Computed properties of Ni2AgIn2 (P3m1)

Ni2AgIn2 was derived from Ni2CuIn2 (P3m1; itself made from Ni2In3 by substitution) by replacing Cu by Ag.

How was it computed?
Structure relaxed by r2SCAN in our DFT code. Relaxed separately: the hybrid HSE06 (our DFT code), PBEsol (our DFT code) and the machine-learned potential MACE-MPA-0.

Computing times, on virtual CPUs of a shared AMD EPYC server
Method | k-points | One run
r2SCAN (our DFT code) | 10×10×7 | 58 s on 1 CPU
PBEsol (our DFT code) | 10×10×7 | 34 s on 1 CPU
r2SCAN+rVV10 (our DFT code) | 10×10×7 | 32 s on 1 CPU
r2SCAN-L (VASP) | 10×10×7 | not given
HSE06 (our DFT code) | 8×8×6 | 54 s on 4 CPUs
MACE-MPA-0 | n/a | under 1 s on 1 CPU
PBEsol+DMFT (w2dynamics) | 12×12×8 | not given
One run is the wall time to compute the 5-atom cell from scratch, at fixed geometry with those k-points, plus any analysis of its bands, orbitals and charges, which differs between methods. DMFT's k-points and times are for primitive cells, which can have fewer atoms, and one run covers its bands and all the iterations of its loop.

The properties listed below are for a state with no moment on Ni. HSE06 tends to make a metal's bands too wide and its moments too large, so a GGA is often nearer to measurement. The density of states is a broadened average over interpolated bands, and can be 20% or more from the value at the Fermi level itself.

What does the calculation predict?
Property | Method and value
Formation energy (eV/atom) | r2SCAN gives −0.063, HSE06 gives −0.084, PBEsol gives −0.075, MACE-MPA-0 gives −0.070
Volume per atom (Å³) | r2SCAN gives 16.93, HSE06 gives 17.06, PBEsol gives 16.63, MACE-MPA-0 gives 17.66
Bulk modulus (GPa) | r2SCAN gives 112, HSE06 gives 104, PBEsol gives 117, MACE-MPA-0 gives 87
Density of states at E_F (states/eV per atom) | r2SCAN gives 0.56, HSE06 gives 0.42, PBEsol gives 0.57
Shear modulus (GPa) | r2SCAN gives 36, HSE06 gives 34, PBEsol gives 38, MACE-MPA-0 gives 35
Debye temperature from elasticity (K) | r2SCAN gives 262, HSE06 gives 254, PBEsol gives 267, MACE-MPA-0 gives 257

It has no band gap in r2SCAN, and the states at the Fermi level are mainly Ni d and In p. It has none in HSE06 either. Dynamical mean-field theory (PBEsol+DMFT in w2dynamics; U = 8.5 eV and J = 0.93 eV on Ni d) describes the paramagnet at 600 K. Such results depend on U and J. The paramagnet is a Fermi liquid. It has a mass enhancement of 1.3 and no large unscreened d moment.

What is known of its stability?
At 0 K, PBEsol finds no imaginary vibration at the zone centre.

Where are the atoms?
The crystal is trigonal (P3m1). Its primitive cell in POSCAR format:
Ni2AgIn2
1.0
4.304 0 0
-2.152 3.7273 0
0 0 5.2775
Ni Ag In
2 1 2
Direct
0.6667 0.3333 0.8797
0.3333 0.6667 0.1364
0.3333 0.6667 0.6414
0.6667 0.3333 0.3741
0 0 0.9685